Relaxed structures: MnCo2Al

Films of MnCo2Al with (110) faces were cut to different thicknesses. Each has the bulk's composition, and bare surfaces. The in-plane lattice was held at the bulk's, and all atoms relaxed.

The (110) surface of MnCo2Al (Fm-3m), 4.0 Å film, spin-polarized, relaxed in PBEsol:
8
Lattice="3.9773 0 0 0 5.6248 0 0 0 14.9886" pbc="T T F"
Al 1.989 0 6.334
Co 0 1.458 6.618
Mn 1.989 2.812 6.578
Co 0 4.167 6.618
Mn 0 0 8.411
Co 1.989 1.354 8.371
Co 1.989 4.27 8.371
Al 0 2.812 8.655

The (110) surface of MnCo2Al (Fm-3m), 4.0 Å film, spin-polarized, relaxed in r2SCAN (doubtful):
8
Lattice="4.0031 0 0 0 5.6613 0 0 0 14.9886" pbc="T T F"
Co 0 1.368 6.393
Co 0 4.293 6.393
Al 2.002 0 6.62
Mn 2.002 2.831 6.562
Mn 0 0 8.426
Al 0 2.831 8.368
Co 2.002 1.462 8.595
Co 2.002 4.199 8.595

The (110) surface of MnCo2Al (Fm-3m), 6.0 Å film, spin-polarized, relaxed in PBEsol:
12
Lattice="3.9773 0 0 0 5.6248 0 0 0 16.9772" pbc="T T F"
Al 1.989 0 6.41
Mn 1.989 2.812 6.519
Co 0 1.38 6.587
Co 0 4.245 6.587
Mn 0 0 8.489
Co 1.989 1.377 8.489
Al 0 2.812 8.489
Co 1.989 4.248 8.489
Co 0 1.38 10.39
Co 0 4.245 10.39
Mn 1.989 2.812 10.458
Al 1.989 0 10.568

The (110) surface of MnCo2Al (Fm-3m), 6.0 Å film, spin-polarized, relaxed in r2SCAN (doubtful):
12
Lattice="4.0031 0 0 0 5.6613 0 0 0 16.9772" pbc="T T F"
Co 0 1.396 6.426
Co 0 4.265 6.426
Al 2.002 0 6.544
Mn 2.002 2.831 6.521
Mn 0 0 8.489
Co 2.002 1.428 8.489
Al 0 2.831 8.489
Co 2.002 4.233 8.489
Al 2.002 0 10.433
Mn 2.002 2.831 10.456
Co 0 1.396 10.551
Co 0 4.265 10.551

The (110) surface of MnCo2Al (Fm-3m), 8.0 Å film, spin-polarized, relaxed in PBEsol:
16
Lattice="3.9773 0 0 0 5.6248 0 0 0 18.9658" pbc="T T F"
Al 1.989 0 6.396
Mn 1.989 2.812 6.491
Co 0 1.401 6.605
Co 0 4.224 6.605
Mn 0 0 8.48
Co 1.989 1.402 8.468
Al 0 2.812 8.533
Co 1.989 4.223 8.468
Al 1.989 0 10.433
Co 0 1.41 10.497
Mn 1.989 2.812 10.486
Co 0 4.214 10.497
Co 1.989 1.411 12.361
Co 1.989 4.213 12.361
Mn 0 0 12.475
Al 0 2.812 12.569

The (110) surface of MnCo2Al (Fm-3m), 8.0 Å film, spin-polarized, relaxed in r2SCAN (doubtful):
16
Lattice="4.0031 0 0 0 5.6613 0 0 0 18.9658" pbc="T T F"
Co 0 1.392 6.406
Co 0 4.27 6.406
Mn 2.002 2.831 6.537
Al 2.002 0 6.553
Mn 0 0 8.439
Co 2.002 1.421 8.51
Al 0 2.831 8.453
Co 2.002 4.241 8.51
Al 2.002 0 10.513
Co 0 1.41 10.456
Mn 2.002 2.831 10.527
Co 0 4.251 10.456
Mn 0 0 12.429
Al 0 2.831 12.413
Co 2.002 1.439 12.56
Co 2.002 4.222 12.56

The (110) surface of MnCo2Al (Fm-3m), 9.9 Å film, spin-polarized, relaxed in PBEsol:
20
Lattice="3.9773 0 0 0 5.6248 0 0 0 20.9544" pbc="T T F"
Al 1.989 0 6.408
Mn 1.989 2.812 6.507
Co 0 1.405 6.59
Co 0 4.22 6.59
Mn 0 0 8.462
Co 1.989 1.392 8.482
Al 0 2.812 8.522
Co 1.989 4.233 8.482
Al 1.989 0 10.477
Co 0 1.387 10.477
Mn 1.989 2.812 10.477
Co 0 4.238 10.477
Al 0 2.812 12.432
Mn 0 0 12.492
Co 1.989 1.392 12.472
Co 1.989 4.233 12.472
Co 0 1.405 14.365
Mn 1.989 2.812 14.448
Co 0 4.22 14.365
Al 1.989 0 14.546

The (110) surface of MnCo2Al (Fm-3m), 9.9 Å film, spin-polarized, relaxed in r2SCAN:
20
Lattice="4.0031 0 0 0 5.6613 0 0 0 20.9544" pbc="T T F"
Co 0 1.394 6.405
Co 0 4.267 6.405
Al 2.002 0 6.538
Mn 2.002 2.831 6.523
Mn 0 0 8.45
Co 2.002 1.421 8.49
Al 0 2.831 8.455
Co 2.002 4.24 8.49
Al 2.002 0 10.477
Co 0 1.422 10.477
Mn 2.002 2.831 10.477
Co 0 4.239 10.477
Mn 0 0 12.504
Co 2.002 1.421 12.465
Al 0 2.831 12.499
Co 2.002 4.24 12.465
Al 2.002 0 14.416
Mn 2.002 2.831 14.432
Co 0 1.394 14.55
Co 0 4.267 14.55
